AgHf2N3 (R-3m)

The starting structure is that of AgZr2N3 (P3_121), with Zr replaced by Hf.

Structure relaxed by PBEsol in the program Quantum ESPRESSO. Relaxed separately: the machine-learned potential PET-OMAD-S.

Computing times, on virtual CPUs of a shared server
Method | k-points | One run
PBEsol (Quantum ESPRESSO) | 9×9×9 | 2 min on 8 CPUs
PET-OMAD-S | n/a | under 1 s on 1 CPU
One run is the wall time to compute the 6-atom cell from scratch, at fixed geometry with those k-points, plus any analysis of its bands, orbitals and charges, which differs between methods.

The crystal is trigonal (R-3m). Its primitive cell in JSON:
{"lattice_angstrom": [[1.633, 2.8284, 0.0], [3.2659, 0.0, 0.0], [0.0, -1.8856, -8.7354]], "species": ["N", "N", "N", "Ag", "Hf", "Hf"], "fractional": [[0.3333, 0.5, 0.5], [0.1757, 0.0788, 0.7636], [0.491, 0.9212, 0.2364], [0.3333, 0.0, 0.0], [0.7748, 0.7793, 0.6621], [0.8919, 0.2207, 0.3379]]}

Hf has 6 N at 2.08 to 2.36 Å.

Property | PBEsol | PET-OMAD-S
Band gap (eV) | 1.64 | n/a
Formation energy (eV/atom) | −1.317 | −1.305
Volume per atom (Å³) | 13.45 | 13.34
Bulk modulus (GPa) | n/a | 187
Shear modulus (GPa) | n/a | 80
Highest TO phonon at Γ (cm⁻¹) | n/a | 689

In PBEsol the gap is indirect; the valence edge is mainly Ag d and N p.

At 0 K, PBEsol in the program VASP finds no imaginary vibration at the zone centre.